Relaxed structures from a DFT study of Zn on La's site in La2O3 (P-3m1)

They can include metastable forms and reference structures, such as a clean host or a free molecule. Learned potentials proposed many of the starting structures, and made any amorphous part.

A periodic cell (La47O72Zn, charge +3, atomic moments summing to 1.8 μB), relaxed in r2SCAN:
120
Lattice="-11.8058 -6.8161 0 0 -13.6322 0 -7.8705 0 12.2532" pbc="T T T"
O -11.8 -13.672 0.013
O -9.85 -10.225 0
O -7.883 -6.792 0.017
O -0.07 -13.544 0.071
O -5.847 -10.275 0.078
O -1.95 -3.338 0.054
O -3.821 -13.534 0.151
O -0.787 -12.561 0.88
La -4.044 -11.32 1.427
La -9.829 -14.77 1.499
La -5.901 -14.752 1.515
La -11.797 -11.353 1.519
La -7.896 -11.358 1.522
La -5.894 -7.953 1.512
La -1.941 -7.987 1.485
La -9.805 -7.929 1.541
La -3.921 -4.567 1.512
La -7.826 -4.529 1.518
La -2.009 -1.218 1.454
O -11.771 -16.168 1.932
Zn -11.403 -18.049 1.958
O -11.8 -9.053 2.139
O -1.954 -5.709 2.149
O -9.88 -5.586 2.089
O -7.856 -15.889 2.177
O -9.848 -12.51 2.181
O -5.924 -12.477 2.168
O -7.881 -9.078 2.164
O -3.928 -9.082 2.162
O -5.884 -5.687 2.174
O -3.938 -2.29 2.157
O -3.777 -11.459 3.8
O -13.794 -7.783 3.816
O -11.924 -18.274 3.88
O -13.696 -14.807 3.887
O -9.893 -14.802 3.921
O -5.899 -14.754 3.948
O -9.823 -7.92 3.924
O -7.872 -11.364 3.979
O -11.815 -11.331 3.967
O -5.889 -7.972 3.956
O -7.875 -4.557 3.958
O -3.914 -4.54 3.961
La -11.804 -15.975 4.613
La -7.867 -15.9 4.61
La -13.767 -12.528 4.59
La -9.85 -12.506 4.615
La -5.863 -12.48 4.592
La -7.865 -9.089 4.618
La -3.899 -9.118 4.578
La -11.83 -9.038 4.584
La -9.849 -5.675 4.628
La -5.884 -5.694 4.61
La -3.926 -2.251 4.598
La -13.773 -19.32 4.891
O -15.729 -20.419 6.129
O -9.922 -17.093 6.081
O -13.751 -17.04 6.097
O -15.695 -13.684 6.07
O -11.819 -13.665 6.132
O -7.873 -13.66 6.137
O -5.784 -10.271 6.081
O -9.859 -10.178 6.127
O -13.796 -10.081 6.107
O -11.815 -6.82 6.095
O -7.886 -6.822 6.122
O -5.891 -3.383 6.116
La -13.749 -14.738 7.619
La -9.852 -14.746 7.648
La -7.874 -11.372 7.639
La -15.768 -11.315 7.624
La -11.815 -11.334 7.605
La -9.818 -7.975 7.63
La -5.88 -7.958 7.631
La -7.868 -4.582 7.616
La -5.951 -1.119 7.65
La -15.758 -18.156 7.686
La -13.813 -7.97 7.686
La -11.772 -4.543 7.697
O -15.704 -15.882 8.319
O -11.796 -15.905 8.329
O -13.805 -12.458 8.256
O -9.853 -12.474 8.267
O -5.902 -12.487 8.331
O -15.806 -9.053 8.35
O -11.823 -9.063 8.307
O -7.836 -9.111 8.28
O -13.767 -5.674 8.291
O -9.831 -5.7 8.309
O -5.888 -5.686 8.27
O -7.898 -2.308 8.293
O -11.846 -11.354 10.041
O -15.736 -18.158 10.099
O -17.707 -14.775 10.073
O -13.727 -14.715 10.112
O -9.832 -14.738 10.126
O -7.875 -11.357 10.108
O -15.759 -11.325 10.089
O -13.809 -7.958 10.131
O -9.808 -7.982 10.08
O -7.876 -4.58 10.08
O -11.782 -4.544 10.124
O -17.806 -7.908 10.185
La -15.688 -15.852 10.738
La -11.801 -15.913 10.745
La -17.702 -12.513 10.741
La -13.811 -12.445 10.708
La -9.884 -12.435 10.732
La -11.83 -9.059 10.713
La -7.911 -2.364 10.709
La -17.687 -19.252 10.768
La -15.821 -9.06 10.775
La -7.847 -9.094 10.761
La -13.768 -5.664 10.77
La -9.832 -5.74 10.751
O -17.503 -16.958 12.145
O -10.084 -10.161 12.123
O -13.763 -17.035 12.24
O -15.76 -13.635 12.246
O -11.79 -6.835 12.232

A periodic cell (La47O72Zn, atomic moments summing to 0.9 μB), relaxed in r2SCAN:
120
Lattice="-11.8058 -6.8161 0 0 -13.6322 0 -7.8705 0 12.2532" pbc="T T T"
O -11.81 -13.698 0.03
O -3.945 -13.634 0.046
O -5.839 -10.23 0.037
O -7.923 -6.765 0.03
O -1.942 -3.369 0.021
O -1.436 -12.41 1.359
La -3.867 -11.319 1.428
La -9.85 -14.843 1.501
La -5.888 -14.744 1.497
La -11.794 -11.377 1.512
La -7.856 -11.364 1.493
La -5.892 -7.952 1.505
La -1.928 -8.033 1.487
La -9.855 -7.899 1.523
La -3.936 -4.557 1.503
La -7.929 -4.515 1.502
La -1.952 -1.176 1.477
Zn -11.719 -18.152 2.03
O -11.774 -16.153 2.095
O -9.827 -12.525 2.148
O -5.852 -12.451 2.146
O -7.883 -9.072 2.145
O -10.005 -5.564 2.107
O -7.851 -15.886 2.198
O -11.797 -9.098 2.191
O -3.941 -9.092 2.201
O -5.92 -5.669 2.154
O -1.963 -5.702 2.151
O -3.931 -2.281 2.168
O -3.753 -11.442 3.828
O -13.724 -14.792 3.935
O -9.869 -14.789 3.938
O -5.892 -14.738 3.946
O -7.849 -11.365 3.929
O -5.901 -7.954 3.949
O -9.827 -7.918 3.933
O -13.779 -7.823 3.88
O -7.902 -4.552 3.947
O -3.93 -4.542 3.945
O -11.8 -11.363 3.955
O -11.897 -18.235 4.09
La -11.798 -15.941 4.622
La -7.86 -15.892 4.617
La -13.772 -12.509 4.592
La -9.825 -12.503 4.593
La -5.844 -12.466 4.569
La -11.816 -9.074 4.612
La -7.867 -9.093 4.596
La -3.914 -9.11 4.6
La -9.861 -5.667 4.618
La -5.906 -5.676 4.591
La -3.926 -2.257 4.593
La -13.762 -19.331 4.877
O -5.822 -10.264 6.045
O -13.805 -17.015 6.14
O -9.848 -17.048 6.109
O -11.785 -13.625 6.142
O -7.865 -13.626 6.122
O -3.945 -13.607 6.132
O -9.826 -10.212 6.089
O -13.797 -10.139 6.073
O -11.798 -6.869 6.121
O -7.864 -6.815 6.127
O -3.913 -6.821 6.082
O -5.907 -3.392 6.086
La -13.769 -14.746 7.618
La -11.774 -11.373 7.644
La -15.748 -11.335 7.618
La -9.821 -7.954 7.621
La -5.903 -7.93 7.632
La -7.864 -4.545 7.615
La -15.75 -18.146 7.67
La -9.841 -14.727 7.655
La -7.872 -11.363 7.654
La -13.783 -7.973 7.678
La -11.775 -4.517 7.664
La -5.916 -1.089 7.65
O -13.748 -5.674 8.239
O -15.745 -15.874 8.28
O -11.795 -15.893 8.288
O -13.783 -12.455 8.256
O -9.812 -12.47 8.303
O -5.91 -12.462 8.33
O -15.778 -9.074 8.303
O -11.807 -9.094 8.27
O -7.845 -9.106 8.279
O -9.831 -5.665 8.274
O -5.888 -5.658 8.273
O -7.871 -2.274 8.285
O -13.732 -14.721 10.049
O -9.8 -7.915 10.02
O -15.704 -18.184 10.053
O -17.733 -14.727 10.058
O -9.846 -14.726 10.096
O -11.793 -11.389 10.079
O -15.741 -11.331 10.085
O -7.872 -11.342 10.146
O -17.733 -7.903 10.112
O -13.837 -7.917 10.091
O -7.871 -4.564 10.08
O -11.79 -4.531 10.085
La -15.733 -15.879 10.735
La -11.808 -15.874 10.738
La -17.69 -12.491 10.741
La -13.767 -12.471 10.725
La -11.798 -9.067 10.72
La -13.764 -5.656 10.746
La -9.838 -5.701 10.738
La -7.887 -2.3 10.716
La -17.687 -19.223 10.809
La -15.791 -9.06 10.754
La -7.87 -9.083 10.787
La -9.809 -12.448 10.869
O -17.438 -16.921 12.108
O -10.108 -9.96 12.123
O -13.756 -17.014 12.227
O -15.714 -13.617 12.235
O -17.723 -10.218 12.233
O -11.815 -6.802 12.228
O -7.898 -0.204 12.173

A periodic cell (La47O72Zn, charge +2, atomic moments summing to 0.9 μB), relaxed in r2SCAN:
120
Lattice="-11.8058 -6.8161 0 0 -13.6322 0 -7.8705 0 12.2532" pbc="T T T"
O -11.793 -13.683 0.015
O -9.845 -10.233 0.002
O -7.866 -6.796 0.018
O -0.058 -13.582 0.064
O -5.833 -10.275 0.082
O -1.941 -3.347 0.058
O -3.822 -13.542 0.156
O -0.791 -12.595 0.886
La -4.036 -11.324 1.432
La -9.833 -14.825 1.49
La -5.899 -14.757 1.51
La -11.794 -11.369 1.522
La -7.896 -11.379 1.519
La -5.895 -7.951 1.512
La -1.936 -8.002 1.493
La -9.803 -7.931 1.544
La -3.921 -4.572 1.512
La -7.854 -4.519 1.501
La -1.997 -1.227 1.459
Zn -11.424 -18.072 1.969
O -11.787 -16.169 1.978
O -9.874 -5.607 2.101
O -7.846 -15.89 2.188
O -9.848 -12.535 2.175
O -5.918 -12.481 2.173
O -11.793 -9.072 2.151
O -7.875 -9.091 2.162
O -3.932 -9.087 2.179
O -5.888 -5.683 2.17
O -1.952 -5.718 2.154
O -3.934 -2.293 2.161
O -3.767 -11.467 3.811
O -13.786 -7.79 3.825
O -11.919 -18.29 3.93
O -13.703 -14.809 3.902
O -9.892 -14.823 3.929
O -5.895 -14.757 3.943
O -9.817 -7.936 3.929
O -7.876 -11.379 3.971
O -11.809 -11.346 3.97
O -5.89 -7.971 3.958
O -7.877 -4.556 3.962
O -3.912 -4.539 3.96
La -11.812 -15.996 4.608
La -7.862 -15.905 4.615
La -13.771 -12.532 4.596
La -9.848 -12.529 4.608
La -5.859 -12.487 4.598
La -7.857 -9.103 4.617
La -3.902 -9.122 4.592
La -11.82 -9.049 4.593
La -9.846 -5.685 4.621
La -5.887 -5.689 4.603
La -3.926 -2.248 4.602
La -13.759 -19.326 4.91
O -15.745 -20.444 6.135
O -13.75 -17.042 6.103
O -15.698 -13.669 6.067
O -11.806 -13.656 6.143
O -7.867 -13.665 6.138
O -5.798 -10.282 6.055
O -9.848 -10.192 6.129
O -13.791 -10.094 6.106
O -11.796 -6.854 6.105
O -7.877 -6.824 6.128
O -9.901 -3.47 6.1
O -5.891 -3.384 6.113
La -13.75 -14.75 7.627
La -9.845 -14.754 7.648
La -11.802 -11.351 7.61
La -7.87 -11.378 7.646
La -15.765 -11.315 7.623
La -9.801 -7.986 7.636
La -5.872 -7.951 7.625
La -7.863 -4.576 7.619
La -15.745 -18.162 7.677
La -13.795 -7.985 7.684
La -11.755 -4.55 7.691
La -5.938 -1.102 7.667
O -15.711 -15.89 8.289
O -11.786 -15.917 8.32
O -13.803 -12.459 8.25
O -9.845 -12.487 8.276
O -5.898 -12.472 8.335
O -11.807 -9.079 8.31
O -7.816 -9.121 8.28
O -13.745 -5.693 8.26
O -9.818 -5.711 8.315
O -5.884 -5.675 8.267
O -7.885 -2.304 8.302
O -15.799 -9.054 8.354
O -11.835 -11.367 10.044
O -15.687 -18.189 10.06
O -17.704 -14.751 10.051
O -13.701 -14.713 10.097
O -9.829 -14.744 10.127
O -7.877 -11.362 10.112
O -15.751 -11.322 10.09
O -13.795 -7.969 10.124
O -9.789 -7.992 10.084
O -11.77 -4.557 10.114
O -7.869 -4.578 10.088
O -17.794 -7.895 10.197
La -15.707 -15.888 10.741
La -11.803 -15.923 10.741
La -17.69 -12.513 10.739
La -13.808 -12.461 10.703
La -9.872 -12.444 10.75
La -11.812 -9.071 10.715
La -7.899 -2.355 10.716
La -17.666 -19.2 10.798
La -15.814 -9.051 10.78
La -7.801 -9.11 10.781
La -13.754 -5.676 10.762
La -9.819 -5.749 10.756
O -17.462 -16.943 12.096
O -10.099 -10.157 12.145
O -15.74 -13.628 12.245
O -11.786 -6.843 12.233
O -13.74 -3.41 12.235

A periodic cell (La47O72Zn, charge -3), relaxed in r2SCAN:
120
Lattice="-11.8058 -6.8161 0 0 -13.6322 0 -7.8705 0 12.2532" pbc="T T T"
O -11.828 -13.686 0.043
O -3.877 -13.626 0.043
O -7.903 -6.772 0.043
O -3.992 -6.761 0.005
O -1.986 -3.486 0.005
O -5.823 -3.382 0.005
Zn -11.803 -18.17 1.127
La -5.859 -14.753 1.546
La -11.813 -11.406 1.543
La -7.87 -11.361 1.522
La -5.935 -7.925 1.545
La -3.935 -4.543 1.516
La -9.84 -14.852 1.559
La -3.859 -11.322 1.56
La -1.964 -8.02 1.563
La -9.907 -7.907 1.561
La -7.926 -4.512 1.561
La -1.908 -1.099 1.561
O -9.822 -12.526 2.18
O -5.884 -12.468 2.181
O -7.903 -9.087 2.183
O -5.918 -5.657 2.2
O -1.981 -5.707 2.2
O -3.904 -2.269 2.201
O -11.804 -15.872 2.287
O -7.802 -15.868 2.266
O -1.997 -12.513 2.286
O -11.807 -9.165 2.269
O -3.998 -9.048 2.268
O -9.803 -5.697 2.287
O -13.797 -14.777 4.021
O -9.805 -14.778 4.019
O -5.841 -14.731 3.991
O -11.802 -11.43 3.991
O -7.869 -11.359 3.97
O -3.943 -11.327 4.021
O -13.753 -7.969 4.021
O -9.861 -7.974 4.022
O -5.964 -7.92 3.991
O -7.863 -4.519 4.021
O -3.935 -4.545 3.963
La -13.803 -19.327 4.633
La -11.803 -15.868 4.636
La -13.794 -12.507 4.643
La -9.824 -12.512 4.634
La -5.895 -12.478 4.637
La -7.89 -9.09 4.638
La -9.808 -5.698 4.633
La -5.901 -5.657 4.643
La -3.915 -2.286 4.644
La -7.817 -15.882 4.683
La -11.812 -9.142 4.685
La -3.977 -9.053 4.683
O -11.804 -18.175 4.817
O -7.833 -13.617 6.142
O -13.792 -10.262 6.125
O -9.841 -10.265 6.143
O -5.932 -10.201 6.143
O -3.957 -6.779 6.125
O -5.86 -3.408 6.125
O -11.802 -13.638 6.156
O -15.733 -6.81 6.157
O -7.877 -6.811 6.155
O -13.981 -16.912 6.269
O -11.815 -7.06 6.271
O -9.618 -3.29 6.266
La -11.803 -4.54 7.537
La -13.777 -14.791 7.65
La -15.733 -18.138 7.667
La -9.807 -14.794 7.666
La -15.74 -11.359 7.666
La -11.784 -11.413 7.695
La -7.868 -11.36 7.671
La -9.873 -7.966 7.664
La -13.75 -7.943 7.654
La -5.957 -7.943 7.692
La -7.889 -4.527 7.655
La -5.866 -1.093 7.691
O -15.787 -15.854 8.34
O -11.792 -15.933 8.265
O -13.782 -12.493 8.318
O -9.816 -12.51 8.334
O -5.899 -12.473 8.333
O -11.824 -9.154 8.341
O -15.738 -9.098 8.32
O -7.89 -9.098 8.332
O -13.75 -5.651 8.266
O -9.871 -5.674 8.264
O -5.895 -5.673 8.319
O -7.802 -2.255 8.342
O -15.737 -18.18 10.088
O -17.777 -14.759 10.116
O -13.698 -14.75 10.082
O -9.842 -14.766 10.088
O -15.74 -11.36 10.108
O -11.778 -11.425 10.118
O -7.868 -11.361 10.051
O -17.665 -7.897 10.117
O -13.825 -7.895 10.085
O -9.834 -7.946 10.087
O -7.89 -4.617 10.084
O -11.805 -4.544 10.069
La -17.719 -19.27 10.846
La -15.725 -15.865 10.771
La -11.777 -15.925 10.751
La -17.716 -12.505 10.775
La -13.76 -12.5 10.772
La -9.793 -12.505 10.847
La -15.741 -9.076 10.775
La -11.845 -9.094 10.772
La -7.899 -9.121 10.844
La -9.868 -5.691 10.751
La -13.768 -5.645 10.753
La -7.846 -2.304 10.773
O -17.299 -16.818 12.239
O -15.677 -13.612 12.242
O -17.722 -10.286 12.243
O -13.82 -10.181 12.243
O -10.233 -9.981 12.239
O -7.878 -0.467 12.241

A periodic cell (La47O72Zn, charge -2, atomic moments summing to 0.6 μB), relaxed in r2SCAN:
120
Lattice="-11.8058 -6.8161 0 0 -13.6322 0 -7.8705 0 12.2532" pbc="T T T"
O -5.886 -17.019 0.004
O -3.96 -6.816 0.004
O -1.955 -3.433 0.003
O -11.825 -13.759 0.077
O -3.817 -13.587 0.077
O -7.967 -6.738 0.077
Zn -11.807 -18.179 1.542
La -9.874 -14.877 1.533
La -5.871 -14.759 1.517
La -11.811 -11.395 1.518
La -7.869 -11.362 1.5
La -3.824 -11.34 1.532
La -1.952 -8.045 1.524
La -9.911 -7.87 1.532
La -5.925 -7.931 1.518
La -7.954 -4.513 1.524
La -3.934 -4.545 1.499
La -1.895 -1.081 1.522
O -11.809 -16.159 2.227
O -7.83 -15.872 2.222
O -9.826 -12.539 2.151
O -5.872 -12.468 2.151
O -1.746 -12.376 2.228
O -11.795 -9.142 2.22
O -7.909 -9.078 2.151
O -3.983 -9.073 2.222
O -5.928 -5.659 2.16
O -1.973 -5.716 2.16
O -10.053 -5.552 2.226
O -3.901 -2.262 2.16
O -7.87 -11.362 3.941
O -3.935 -4.544 3.937
O -13.765 -14.787 3.95
O -9.854 -14.791 3.96
O -5.859 -14.74 3.954
O -11.801 -11.414 3.954
O -3.909 -11.366 3.96
O -13.761 -7.938 3.95
O -9.848 -7.93 3.959
O -5.949 -7.93 3.955
O -7.888 -4.543 3.95
La -13.783 -19.33 4.635
La -11.814 -15.889 4.635
La -7.841 -15.89 4.649
La -13.784 -12.514 4.606
La -9.83 -12.519 4.603
La -5.888 -12.481 4.602
La -11.806 -9.123 4.647
La -7.892 -9.085 4.602
La -3.962 -9.072 4.649
La -9.818 -5.682 4.634
La -5.91 -5.664 4.607
La -3.915 -2.274 4.607
O -11.805 -18.178 4.854
O -11.808 -13.645 6.126
O -7.855 -13.638 6.104
O -13.784 -10.235 6.089
O -9.848 -10.236 6.102
O -5.906 -10.212 6.104
O -15.728 -6.814 6.127
O -7.878 -6.81 6.127
O -3.938 -6.801 6.088
O -5.887 -3.414 6.09
O -13.991 -16.89 6.226
O -11.826 -7.082 6.226
O -9.596 -3.296 6.226
La -11.804 -4.546 7.536
La -13.782 -14.787 7.645
La -15.74 -11.36 7.631
La -7.87 -11.361 7.644
La -13.752 -7.953 7.646
La -7.879 -4.529 7.646
La -15.744 -18.13 7.652
La -9.794 -14.791 7.652
La -11.791 -11.409 7.665
La -9.876 -7.98 7.651
La -5.95 -7.943 7.665
La -5.868 -1.101 7.665
O -11.789 -15.941 8.247
O -13.749 -5.65 8.248
O -9.875 -5.677 8.248
O -15.784 -15.852 8.336
O -13.787 -12.489 8.295
O -9.815 -12.501 8.302
O -5.91 -12.476 8.303
O -11.829 -9.156 8.336
O -15.741 -9.105 8.295
O -7.884 -9.107 8.303
O -5.887 -5.674 8.295
O -7.8 -2.262 8.337
O -15.739 -18.187 10.07
O -17.774 -14.751 10.088
O -9.847 -14.765 10.069
O -13.697 -14.744 10.092
O -15.741 -11.361 10.083
O -11.789 -11.427 10.089
O -7.87 -11.361 10.06
O -17.659 -7.905 10.089
O -13.832 -7.899 10.093
O -9.829 -7.946 10.069
O -7.885 -4.624 10.093
O -11.805 -4.545 10.091
La -11.769 -15.919 10.734
La -9.867 -5.705 10.735
La -13.779 -5.642 10.735
La -17.733 -19.277 10.822
La -15.737 -15.875 10.759
La -17.697 -12.508 10.753
La -13.769 -12.482 10.753
La -9.795 -12.494 10.82
La -15.754 -9.092 10.753
La -11.832 -9.101 10.759
La -7.889 -9.128 10.82
La -7.846 -2.291 10.759
O -17.384 -16.848 12.186
O -15.696 -13.618 12.221
O -17.715 -10.27 12.222
O -13.808 -10.196 12.221
O -10.167 -10.041 12.186
O -7.864 -0.379 12.188

A periodic cell (La23O36Zn, charge +3, atomic moments summing to 1.7 μB), relaxed in r2SCAN:
60
Lattice="7.8705 0 -6.1266 -3.9353 6.8161 -6.1266 3.9353 6.8161 6.1266" pbc="T T T"
O 5.921 5.781 -8.375
O 1.944 5.717 -8.249
La 3.948 4.554 -7.655
La 5.829 7.975 -7.711
La 1.888 7.966 -7.595
O 5.792 3.63 -6.221
O 4.017 6.984 -6.207
O 5.789 10.227 -6.202
O 2.022 3.407 -6.147
O 0.042 6.929 -6.15
O 7.885 6.57 -5.941
Zn 7.81 1.419 -4.692
La -1.966 5.649 -4.655
La 5.874 5.734 -4.673
La 4.022 2.31 -4.628
La 1.945 5.697 -4.598
La -0.038 9.088 -4.6
La 3.931 9.098 -4.571
La 7.905 9.07 -4.614
La 5.891 12.506 -4.515
O -2.163 8.025 -4.077
O -0.004 4.571 -4.013
O 3.944 4.616 -3.971
O 5.904 7.983 -3.958
O 7.861 11.365 -3.991
O 6.047 1.152 -3.931
O 1.944 7.977 -3.936
O 3.906 11.391 -3.94
O 7.831 3.377 -3.636
O 7.824 2.685 -2.476
O 6.044 5.686 -2.26
O 9.735 5.675 -2.259
O 0.022 2.312 -2.191
O 3.976 2.298 -2.21
O 1.974 5.682 -2.167
O 7.901 9.103 -2.205
O -0.068 9.009 -2.124
O 3.936 9.085 -2.112
O 1.921 12.543 -2.082
La 4.02 4.585 -1.557
La 1.975 1.2 -1.498
La -0.035 4.555 -1.495
La 1.975 7.966 -1.501
La 5.952 8.006 -1.523
La 9.883 7.995 -1.532
La -0.055 11.344 -1.484
La 3.906 11.373 -1.484
La 7.88 4.776 -1.147
O 5.951 3.399 -0.058
O 2.143 3.584 -0.09
O 7.911 6.884 0.025
O 11.717 6.86 -0.029
O 1.919 10.236 -0.024
O 3.936 6.724 0.075
La 2.068 5.722 1.469
La 3.99 9.112 1.498
La 5.856 5.737 1.625
O 2.023 7.965 2.131
O 5.949 7.99 2.188
O 3.947 4.509 2.256

A periodic cell (La23O36Zn, charge +2, atomic moments summing to 0.9 μB), relaxed in r2SCAN:
60
Lattice="7.8705 0 -6.1266 -3.9353 6.8161 -6.1266 3.9353 6.8161 6.1266" pbc="T T T"
O 3.909 9.48 -8.595
O 5.933 5.734 -8.336
O 1.952 5.717 -8.242
La 5.834 7.946 -7.71
La 3.946 4.535 -7.643
La 1.894 7.976 -7.597
O 5.785 3.596 -6.211
O 0.029 6.937 -6.157
O 4.003 7.008 -6.21
O 5.786 10.247 -6.186
O 7.879 6.569 -5.935
Zn 7.829 1.418 -4.686
La 5.861 5.728 -4.668
La 4.02 2.319 -4.625
La -1.958 5.639 -4.624
La 1.94 5.725 -4.604
La -0.103 9.106 -4.608
La 3.915 9.115 -4.577
La 7.903 9.06 -4.618
La 5.894 12.507 -4.514
O 0.01 4.562 -4.013
O 3.927 4.622 -3.994
O -2.154 7.963 -4.023
O 1.92 8.015 -3.961
O 5.893 7.989 -3.972
O 7.861 11.359 -3.981
O 6.047 1.148 -3.927
O 3.909 11.402 -3.924
O 7.853 3.371 -3.639
O 6.033 5.689 -2.28
O 9.744 5.673 -2.259
O 0.019 2.3 -2.194
O 3.983 2.302 -2.21
O 1.966 5.74 -2.198
O 7.899 9.091 -2.211
O -0.08 9.024 -2.113
O 3.933 9.093 -2.123
O 1.926 12.548 -2.08
La 1.982 1.217 -1.484
La 0.02 4.539 -1.471
La 3.968 4.587 -1.543
La 1.969 7.983 -1.533
La 5.941 7.998 -1.531
La 9.879 7.985 -1.531
La -0.053 11.351 -1.486
La 3.91 11.38 -1.481
La 7.871 4.775 -1.177
O 5.979 3.417 -0.074
O 2.18 3.6 -0.08
O 7.906 6.869 0.029
O 11.719 6.859 -0.033
O 1.918 10.247 -0.022
O 5.95 10.197 -0.049
O 3.951 6.724 0.073
La 2.076 5.699 1.455
La 3.991 9.105 1.494
La 5.863 5.742 1.626
O 2.02 7.963 2.126
O 5.951 7.994 2.19
O 3.96 4.516 2.26

A periodic cell (La47O72Zn, charge -3), relaxed in r2SCAN:
120
Lattice="-11.8058 -6.8161 0 0 -13.6322 0 -7.8705 0 12.2532" pbc="T T T"
O -11.825 -13.694 0.045
O -3.879 -13.625 0.039
O -7.9 -6.769 0.038
O -3.989 -6.76 0.003
O -1.983 -3.488 0.002
O -5.823 -3.383 0.004
Zn -11.8 -18.087 1.126
La -5.856 -14.752 1.542
La -11.812 -11.403 1.542
La -7.871 -11.358 1.521
La -5.936 -7.918 1.543
La -3.93 -4.543 1.512
La -9.839 -14.852 1.556
La -3.864 -11.316 1.561
La -1.963 -8.019 1.557
La -9.908 -7.9 1.559
La -7.92 -4.508 1.561
La -1.907 -1.094 1.562
O -9.822 -12.525 2.18
O -5.886 -12.467 2.18
O -7.903 -9.083 2.181
O -5.912 -5.653 2.199
O -1.977 -5.706 2.197
O -3.9 -2.269 2.199
O -11.803 -15.912 2.272
O -7.801 -15.863 2.265
O -2.019 -12.517 2.292
O -11.806 -9.162 2.265
O -3.998 -9.041 2.268
O -9.784 -5.699 2.29
O -13.787 -14.777 4.013
O -9.81 -14.777 4.011
O -5.838 -14.728 3.988
O -11.8 -11.429 3.988
O -7.871 -11.359 3.968
O -3.947 -11.322 4.023
O -13.752 -7.97 4.022
O -9.862 -7.974 4.022
O -5.963 -7.917 3.99
O -7.853 -4.512 4.022
O -3.93 -4.543 3.959
La -13.807 -19.328 4.633
La -11.8 -15.875 4.632
La -13.789 -12.506 4.64
La -9.824 -12.512 4.636
La -5.896 -12.475 4.636
La -7.889 -9.09 4.635
La -9.796 -5.696 4.632
La -5.894 -5.654 4.643
La -3.913 -2.285 4.643
La -7.817 -15.879 4.68
La -11.812 -9.142 4.683
La -3.973 -9.051 4.682
O -11.802 -18.182 4.817
O -7.836 -13.619 6.137
O -13.79 -10.262 6.125
O -9.843 -10.264 6.143
O -5.934 -10.197 6.143
O -3.947 -6.78 6.121
O -5.854 -3.403 6.125
O -11.8 -13.639 6.154
O -15.734 -6.809 6.154
O -7.873 -6.81 6.153
O -13.977 -16.908 6.263
O -11.815 -7.062 6.274
O -9.617 -3.286 6.261
La -11.806 -4.545 7.534
La -13.773 -14.791 7.65
La -15.735 -18.137 7.664
La -9.806 -14.792 7.666
La -15.734 -11.356 7.663
La -11.78 -11.411 7.694
La -7.87 -11.358 7.667
La -9.875 -7.963 7.661
La -13.748 -7.943 7.652
La -5.952 -7.941 7.686
La -7.885 -4.527 7.651
La -5.864 -1.092 7.693
O -15.784 -15.854 8.337
O -11.789 -15.935 8.265
O -13.777 -12.492 8.32
O -9.815 -12.51 8.334
O -5.901 -12.471 8.33
O -11.823 -9.154 8.341
O -15.737 -9.096 8.321
O -7.889 -9.094 8.327
O -13.753 -5.651 8.264
O -9.869 -5.671 8.26
O -5.889 -5.671 8.313
O -7.801 -2.255 8.34
O -7.869 -11.357 10.047
O -15.74 -18.18 10.087
O -17.774 -14.757 10.11
O -9.841 -14.766 10.089
O -13.698 -14.749 10.081
O -15.736 -11.358 10.107
O -11.774 -11.424 10.12
O -17.663 -7.894 10.117
O -13.823 -7.894 10.083
O -9.835 -7.943 10.082
O -7.888 -4.619 10.081
O -11.806 -4.543 10.068
La -9.869 -5.688 10.748
La -17.727 -19.267 10.849
La -15.723 -15.866 10.769
La -11.777 -15.924 10.751
La -17.712 -12.501 10.769
La -13.756 -12.499 10.775
La -15.741 -9.073 10.778
La -11.844 -9.091 10.771
La -7.899 -9.113 10.83
La -13.77 -5.644 10.75
La -7.843 -2.303 10.771
La -9.787 -12.505 10.85
O -17.297 -16.815 12.241
O -15.682 -13.612 12.239
O -17.72 -10.289 12.241
O -13.818 -10.176 12.245
O -10.233 -9.976 12.242
O -7.877 -0.464 12.233
